Computed properties of Cu3Co2Ni (P4/mmm)

This crystal was modelled from Fe3Co2Ni (P4/mmm; itself made from CoFe by substitution) by replacing Fe by Cu.

Method
The geometry is from PBE (VASP, 500 eV cutoff) under symmetry constraints. Values from the machine-learned potential SevenNet-l3i5 follow a separate relaxation.

Computing times, on virtual CPUs of a shared server
Method | k-points | One run
PBE (VASP) | 14×14×5 | 3 min on 8 CPUs
SevenNet-l3i5 | n/a | under 1 s on 1 CPU
One run is the wall time to compute the 6-atom cell from scratch, at fixed geometry with those k-points, plus any analysis of its bands, orbitals and charges, which differs between methods.

The cell's proportions changed by 55% as it relaxed. The density of states is a broadened average over interpolated bands, and can be 20% or more from the value at the Fermi level itself. The spins were started parallel, and another order may lie lower.

Structure
The crystal is tetragonal (P4/mmm). Its primitive cell in extended XYZ format, in Å:
6
Lattice="0 0 2.4811 -2.4811 0 0 0 -11.163 0" pbc="T T T"
Cu 0 -9.333 0
Cu 0 -1.83 0
Cu 0 -5.582 0
Co -1.241 -3.703 1.241
Co -1.241 -7.46 1.241
Ni -1.241 0 1.241

Stability
At 0 K, SevenNet-l3i5 finds no imaginary vibration at the zone centre. In PBE it is unstable against its elements.

Properties
Property | PBE | SevenNet-l3i5
Formation energy (eV/atom) | 0.134 | 0.104
Spin moment per atom (μB) | 0.60 | n/a
Volume per atom (Å³) | 11.45 | 11.39
Bulk modulus (GPa) | n/a | 179
Density of states at E_F (states/eV per atom) | 1.11 | n/a

It has no band gap in PBE, and the states at the Fermi level are mainly Co d and Ni d. Local-orbital PBE in the program CP2K has no result, as it didn't converge within the allowed steps.